Relaxed structures: Mg3BN3

The amount of Ge in Mg3BN3 was varied, by putting it in place of one B atom in cells of 42 and 28 atoms. In each cell the atoms and the lattice relaxed.

Mg3BN3 (P63/mmc), relaxed in r2SCAN0:
{"group": "P6_3/mmc", "cell": {"a": 3.518, "c": 15.946}, "sites": [["B", "2a", 0, 0, 0], ["Mg", "2b", 0, 0, 0.25], ["Mg", "4f", "1/3", "2/3", 0.1229], ["N", "2c", "1/3", "2/3", 0.25], ["N", "4e", 0, 0, 0.0835]]}

Ge substituting for B in Mg3BN3 (P63/mmc), 16.7% Ge, spin-polarized, relaxed in r2SCAN:
42
Lattice="0.0015 6.1453 0.0057 -5.3095 3.0714 -0.001 0.0118 0.0153 16.2548" pbc="T T T"
B -1.765 3.051 0.037
Ge -5.304 3.557 -0.002
N -3.5 6.149 1.292
N -1.771 3.074 1.381
N -5.292 9.128 1.672
Mg -1.832 5.087 2.066
Mg -5.265 5.245 2.102
Mg -3.468 8.117 2.068
Mg -5.297 3.075 3.958
Mg -1.764 3.074 4.13
N -5.296 5.144 4.126
N -1.772 5.109 4.119
N -3.51 8.181 4.121
Mg -3.52 6.147 4.27
Mg -0.017 2.017 6.158
Mg -3.543 2.088 6.152
Mg -1.712 5.109 6.156
N -3.526 6.144 6.729
N -1.76 3.072 6.827
N -5.297 9.217 6.792
B -3.529 6.144 8.07
B -5.298 9.214 8.126
B -1.758 3.072 8.169
N -3.532 6.143 9.412
N -1.757 3.071 9.511
N -5.299 9.213 9.462
Mg -3.57 4.105 10.078
Mg -1.751 7.127 10.082
Mg -5.27 7.198 10.089
Mg -1.758 3.067 11.971
N -3.514 4.101 12.111
N 0.007 4.074 12.133
Mg -3.536 6.139 12.113
N -1.78 7.174 12.115
Mg 0.008 6.139 12.268
Mg -1.837 1.084 14.14
Mg -3.432 4.111 14.141
Mg -0.017 4.011 14.197
N 0.005 6.084 14.589
N -1.775 3.064 14.946
N -3.521 6.136 14.857
B -3.519 6.139 16.202

Ge substituting for B in Mg3BN3 (P63/mmc), 16.7% Ge, spin-polarized, relaxed in PBEsol:
42
Lattice="0.0014 6.1416 0.0096 -5.3127 3.0696 0.0013 0.0107 0.0255 16.2837" pbc="T T T"
B -1.76 3.035 0.037
N -3.507 6.15 1.304
N -1.771 3.077 1.388
N -5.298 9.145 1.685
Mg -1.832 5.093 2.067
Mg -5.271 5.252 2.115
Mg -3.474 8.123 2.071
Mg -5.302 3.083 3.97
N -3.517 2.044 4.121
Mg -1.767 3.08 4.138
N -1.773 5.116 4.126
N -5.301 5.15 4.142
Mg -3.524 6.151 4.273
Mg -0.018 2.026 6.174
Mg -3.547 2.094 6.164
Mg -1.715 5.114 6.17
N -3.528 6.148 6.742
N -5.303 3.077 6.796
N -1.764 3.078 6.836
B -3.531 6.146 8.09
B -5.302 9.213 8.147
B -1.76 3.076 8.184
N -3.535 6.143 9.439
N -1.757 3.073 9.532
N -5.302 9.211 9.489
Mg -3.57 4.105 10.097
Mg -1.752 7.126 10.103
Mg -5.274 7.196 10.112
Mg -1.759 3.066 12.003
N -3.516 4.098 12.134
Mg -3.538 6.136 12.138
N -1.781 7.17 12.14
N 0.007 4.074 12.162
Mg 0.009 6.14 12.291
Mg -0.015 4.009 14.232
Mg -3.433 4.105 14.169
Mg -1.838 7.22 14.176
N 0.006 6.087 14.617
N -3.524 6.127 14.885
N -1.774 3.056 14.969
B -3.529 6.131 16.238
Ge -5.292 3.61 16.28

Ge substituting for B in Mg3BN3 (P63/mmc), 16.7% Ge, spin-polarized, relaxed in HSE06:
42
Lattice="0.0026 6.1395 0.0056 -5.3063 3.0675 0 0.0085 0.015 16.2734" pbc="T T T"
B -1.764 3.046 0.021
Ge -5.285 3.555 0
N -3.501 6.141 1.305
N -1.773 3.069 1.362
N -5.293 9.119 1.666
Mg -1.83 5.075 2.074
Mg -5.273 5.245 2.113
Mg -3.462 8.115 2.078
Mg -5.296 3.071 3.962
N -5.295 5.139 4.133
N -1.771 5.104 4.125
N -3.509 8.173 4.128
Mg -1.765 3.071 4.164
Mg -3.518 6.14 4.258
Mg -0.009 2.014 6.163
Mg -3.548 2.078 6.157
Mg -1.715 5.113 6.16
N -1.76 3.069 6.823
N -3.525 6.138 6.758
N -5.295 9.208 6.805
B -3.528 6.137 8.096
B -5.295 9.204 8.137
B -1.758 3.068 8.162
N -3.531 6.136 9.435
N -1.758 3.067 9.501
N -5.296 9.202 9.469
Mg -3.565 4.091 10.092
Mg -1.745 7.126 10.096
Mg -5.278 7.19 10.104
Mg -1.757 3.063 12.004
N -3.513 4.095 12.123
N 0.006 4.07 12.146
Mg -3.535 6.132 12.099
N -1.78 7.165 12.127
Mg 0.008 6.133 12.281
Mg -3.432 4.114 14.149
Mg -0.01 4.008 14.209
Mg -1.842 7.213 14.155
N 0.002 6.082 14.617
N -3.52 6.128 14.894
N -1.774 3.057 14.952
B -3.52 6.13 16.237

Ge substituting for B in Mg3BN3 (P63/mmc), 16.7% Ge, spin-polarized, relaxed in r2SCAN0:
42
Lattice="0.0013 6.1157 0.005 -5.2826 3.0567 0.0004 0.0065 0.0135 16.2021" pbc="T T T"
B -1.758 3.041 0.026
Ge -5.273 3.534 0.002
N -3.486 6.117 1.296
N -1.767 3.058 1.362
N -5.27 9.081 1.656
Mg -1.824 5.055 2.068
Mg -5.249 5.22 2.102
Mg -3.451 8.08 2.07
Mg -5.273 3.057 3.944
Mg -1.758 3.057 4.139
N -5.272 5.117 4.114
N -1.765 5.082 4.108
N -3.495 8.139 4.11
Mg -3.504 6.115 4.247
Mg -0.013 2.003 6.134
Mg -3.532 2.069 6.13
Mg -1.708 5.088 6.133
N -3.51 6.112 6.722
N -1.752 3.054 6.797
N -5.272 9.17 6.775
B -1.752 3.055 8.131
B -3.514 6.113 8.056
B -5.274 9.169 8.101
N -3.518 6.113 9.39
N -5.276 9.168 9.428
N -1.752 3.056 9.465
Mg -3.552 4.079 10.049
Mg -1.741 7.098 10.052
Mg -5.253 7.164 10.06
Mg -1.751 3.052 11.942
N -3.499 4.081 12.071
N 0.005 4.055 12.092
Mg -3.522 6.11 12.052
N -1.774 7.14 12.074
Mg 0.006 6.109 12.227
Mg -0.013 3.995 14.144
Mg -3.419 4.098 14.088
Mg -1.833 7.191 14.092
N 0.004 6.059 14.553
N -3.505 6.108 14.824
N -1.768 3.05 14.89
B -3.505 6.112 16.161

Ge substituting for B in Mg3BN3 (P63/mmc), 25% Ge, spin-polarized, relaxed in r2SCAN:
{"group": "P-3m1", "cell": {"a": 3.537, "c": 32.797}, "sites": [["B", "1b", 0, 0, 0.5], ["B", "2c", 0, 0, 0.2561], ["Ge", "1a", 0, 0, 0], ["Mg", "2c", 0, 0, 0.1337], ["Mg", "2c", 0, 0, 0.378], ["Mg", "2d", "1/3", "2/3", 0.0716], ["Mg", "2d", "1/3", "2/3", 0.1962], ["Mg", "2d", "1/3", "2/3", 0.5598], ["Mg", "2d", "1/3", "2/3", 0.6841], ["N", "2c", 0, 0, 0.0542], ["N", "2c", 0, 0, 0.2152], ["N", "2c", 0, 0, 0.2969], ["N", "2c", 0, 0, 0.4592], ["N", "2d", "1/3", "2/3", 0.1341], ["N", "2d", "1/3", "2/3", 0.622]]}

Ge substituting for B in Mg3BN3 (P63/mmc), 25% Ge, spin-polarized, relaxed in PBEsol:
{"group": "P-3m1", "cell": {"a": 3.539, "c": 32.85}, "sites": [["B", "1b", 0, 0, 0.5], ["B", "2c", 0, 0, 0.2561], ["Ge", "1a", 0, 0, 0], ["Mg", "2c", 0, 0, 0.1335], ["Mg", "2c", 0, 0, 0.378], ["Mg", "2d", "1/3", "2/3", 0.0714], ["Mg", "2d", "1/3", "2/3", 0.1962], ["Mg", "2d", "1/3", "2/3", 0.5598], ["Mg", "2d", "1/3", "2/3", 0.6841], ["N", "2c", 0, 0, 0.0544], ["N", "2c", 0, 0, 0.2151], ["N", "2c", 0, 0, 0.2971], ["N", "2c", 0, 0, 0.459], ["N", "2d", "1/3", "2/3", 0.134], ["N", "2d", "1/3", "2/3", 0.622]]}

Ge substituting for B in Mg3BN3 (P63/mmc), 25% Ge, spin-polarized, relaxed in HSE06:
{"group": "P-3m1", "cell": {"a": 3.534, "c": 32.851}, "sites": [["B", "1b", 0, 0, 0.5], ["B", "2c", 0, 0, 0.2562], ["Ge", "1a", 0, 0, 0], ["Mg", "2c", 0, 0, 0.1341], ["Mg", "2c", 0, 0, 0.3781], ["Mg", "2d", "1/3", "2/3", 0.0719], ["Mg", "2d", "1/3", "2/3", 0.1963], ["Mg", "2d", "1/3", "2/3", 0.5599], ["Mg", "2d", "1/3", "2/3", 0.6839], ["N", "2c", 0, 0, 0.0538], ["N", "2c", 0, 0, 0.2155], ["N", "2c", 0, 0, 0.2969], ["N", "2c", 0, 0, 0.4593], ["N", "2d", "1/3", "2/3", 0.1343], ["N", "2d", "1/3", "2/3", 0.6219]]}

Ge substituting for B in Mg3BN3 (P63/mmc), 25% Ge, spin-polarized, relaxed in r2SCAN0:
{"group": "P-3m1", "cell": {"a": 3.518, "c": 32.701}, "sites": [["B", "1b", 0, 0, 0.5], ["B", "2c", 0, 0, 0.2562], ["Ge", "1a", 0, 0, 0], ["Mg", "2c", 0, 0, 0.1341], ["Mg", "2c", 0, 0, 0.3781], ["Mg", "2d", "1/3", "2/3", 0.0719], ["Mg", "2d", "1/3", "2/3", 0.1962], ["Mg", "2d", "1/3", "2/3", 0.5599], ["Mg", "2d", "1/3", "2/3", 0.6839], ["N", "2c", 0, 0, 0.0537], ["N", "2c", 0, 0, 0.2155], ["N", "2c", 0, 0, 0.2969], ["N", "2c", 0, 0, 0.4593], ["N", "2d", "1/3", "2/3", 0.1342], ["N", "2d", "1/3", "2/3", 0.6219]]}
